Relaxed structures: HfZrTa2Ge2

Superlattices of HfZrTa2Ge2 and TiZrTa2Ge2 were built with (001) interfaces. Each has n planes of Hf and then n of Ti, and n was varied. Each stands free: its atoms and lattice relaxed, so the two kinds of layer share one in-plane lattice. The two pure crystals are given unstrained, in the same structure.

HfZrTa2Ge2 (I4mm), relaxed in PBEsol (GPAW):
{"group": "I4mm", "cell": {"a": 3.839, "c": 14.719}, "sites": [["Ge", "2a", 0, 0, 0.1879], ["Ge", "2a", 0, 0, 0.4586], ["Hf", "2a", 0, 0, 0.9996], ["Ta", "4b", 0, 0.5, 0.3236], ["Zr", "2a", 0, 0, 0.6465]]}

HfTiZr2Ta4Ge4 (P4mm), 1 + 1 superlattice, relaxed in PBEsol (GPAW):
{"group": "P4mm", "cell": {"a": 3.827, "c": 14.594}, "sites": [["Ge", "1a", 0, 0, 0.5382], ["Ge", "1a", 0, 0, 0.8104], ["Ge", "1b", 0.5, 0.5, 0.0418], ["Ge", "1b", 0.5, 0.5, 0.3169], ["Hf", "1a", 0, 0, 0.0005], ["Ta", "2c", 0, 0.5, 0.1781], ["Ta", "2c", 0, 0.5, 0.6734], ["Ti", "1b", 0.5, 0.5, 0.5029], ["Zr", "1a", 0, 0, 0.3541], ["Zr", "1b", 0.5, 0.5, 0.8525]]}

HfTiZr2Ta4Ge4 (P4mm), 2 + 2 superlattice, relaxed in r2SCAN (VASP):
{"group": "P4mm", "cell": {"a": 3.854, "c": 29.355}, "sites": [["Ge", "1a", 0, 0, 0.272], ["Ge", "1a", 0, 0, 0.4093], ["Ge", "1a", 0, 0, 0.7682], ["Ge", "1a", 0, 0, 0.904], ["Ge", "1b", 0.5, 0.5, 0.0199], ["Ge", "1b", 0.5, 0.5, 0.1563], ["Ge", "1b", 0.5, 0.5, 0.5203], ["Ge", "1b", 0.5, 0.5, 0.657], ["Hf", "1a", 0, 0, 0.9993], ["Hf", "1b", 0.5, 0.5, 0.2515], ["Ta", "2c", 0, 0.5, 0.0878], ["Ta", "2c", 0, 0.5, 0.34], ["Ta", "2c", 0, 0.5, 0.5878], ["Ta", "2c", 0, 0.5, 0.8356], ["Ti", "1a", 0, 0, 0.5029], ["Ti", "1b", 0.5, 0.5, 0.7506], ["Zr", "1a", 0, 0, 0.1772], ["Zr", "1a", 0, 0, 0.676], ["Zr", "1b", 0.5, 0.5, 0.4282], ["Zr", "1b", 0.5, 0.5, 0.9251]]}

HfTiZr2Ta4Ge4 (P4mm), 2 + 2 superlattice, relaxed in PBEsol (GPAW):
{"group": "P4mm", "cell": {"a": 3.827, "c": 29.19}, "sites": [["Ge", "1a", 0, 0, 0.2721], ["Ge", "1a", 0, 0, 0.4096], ["Ge", "1a", 0, 0, 0.7679], ["Ge", "1a", 0, 0, 0.904], ["Ge", "1b", 0.5, 0.5, 0.0198], ["Ge", "1b", 0.5, 0.5, 0.1564], ["Ge", "1b", 0.5, 0.5, 0.5202], ["Ge", "1b", 0.5, 0.5, 0.6572], ["Hf", "1a", 0, 0, 0.999], ["Hf", "1b", 0.5, 0.5, 0.2514], ["Ta", "2c", 0, 0.5, 0.0879], ["Ta", "2c", 0, 0.5, 0.3402], ["Ta", "2c", 0, 0.5, 0.5878], ["Ta", "2c", 0, 0.5, 0.8355], ["Ti", "1a", 0, 0, 0.5027], ["Ti", "1b", 0.5, 0.5, 0.7502], ["Zr", "1a", 0, 0, 0.1774], ["Zr", "1a", 0, 0, 0.6759], ["Zr", "1b", 0.5, 0.5, 0.4282], ["Zr", "1b", 0.5, 0.5, 0.9251]]}

TiZrTa2Ge2 (I4mm), relaxed in PBEsol (GPAW):
{"group": "I4mm", "cell": {"a": 3.808, "c": 14.498}, "sites": [["Ge", "2a", 0, 0, 0.1848], ["Ge", "2a", 0, 0, 0.4615], ["Ta", "4b", 0, 0.5, 0.3249], ["Ti", "2a", 0, 0, 0.9973], ["Zr", "2a", 0, 0, 0.6466]]}
